Relaxed structures: Fe4SbAs

In Fe4SbAs, every Sb atom was replaced by P or Bi. Each began in the structure of Fe4SbAs, and the atoms and the lattice relaxed within its symmetry.

Fe4SbAs (Imma), spin-polarized, relaxed in vdW-DF2 (VASP):
{"group": "Imma", "cell": {"a": 5.737, "b": 5.749, "c": 12.143}, "sites": [["As", "4e", 0, 0.25, 0.888], ["Fe", "4e", 0, 0.25, 0.126], ["Fe", "4e", 0, 0.25, 0.6312], ["Fe", "8g", 0.25, 0.0014, 0.75], ["Sb", "4e", 0, 0.25, 0.4041]]}

Fe4AsP (Imma), spin-polarized, not the ground state, relaxed in vdW-DF2 (VASP):
{"group": "Imma", "cell": {"a": 5.267, "b": 5.304, "c": 11.496}, "sites": [["As", "4e", 0, 0.25, 0.6169], ["Fe", "4e", 0, 0.25, 0.404], ["Fe", "4e", 0, 0.25, 0.9215], ["Fe", "8g", 0.25, 0.0055, 0.25], ["P", "4e", 0, 0.25, 0.1273]]}

Fe4AsP (Imma), spin-polarized, not the ground state, relaxed in HSE06 (our DFT code) (doubtful):
{"group": "Imma", "cell": {"a": 5.136, "b": 5.161, "c": 12.666}, "sites": [["As", "4e", 0, 0.25, 0.6393], ["Fe", "4e", 0, 0.25, 0.3237], ["Fe", "4e", 0, 0.25, 0.8341], ["Fe", "8f", 0.2468, 0, 0], ["P", "4e", 0, 0.25, 0.1338]]}

Fe4BiAs (Imma), spin-polarized, relaxed in PBEsol (our DFT code):
{"group": "Imma", "cell": {"a": 5.463, "b": 5.469, "c": 12.042}, "sites": [["As", "4e", 0, 0.25, 0.6353], ["Bi", "4e", 0, 0.25, 0.163], ["Fe", "4e", 0, 0.25, 0.3856], ["Fe", "4e", 0, 0.25, 0.8711], ["Fe", "8f", 0.2485, 0, 0]]}

Fe4BiAs (Imma), spin-polarized, relaxed in vdW-DF2 (VASP):
{"group": "Imma", "cell": {"a": 5.706, "b": 5.768, "c": 13.133}, "sites": [["As", "4e", 0, 0.25, 0.8777], ["Bi", "4e", 0, 0.25, 0.4132], ["Fe", "4e", 0, 0.25, 0.1392], ["Fe", "4e", 0, 0.25, 0.6413], ["Fe", "8g", 0.25, 0.001, 0.25]]}

Fe4BiAs (Imma), spin-polarized, relaxed in HSE06 (our DFT code):
{"group": "Imma", "cell": {"a": 5.567, "b": 5.76, "c": 12.437}, "sites": [["As", "4e", 0, 0.25, 0.8705], ["Bi", "4e", 0, 0.25, 0.3366], ["Fe", "4e", 0, 0.25, 0.1097], ["Fe", "4e", 0, 0.25, 0.6432], ["Fe", "8f", 0.2404, 0, 0.5]]}
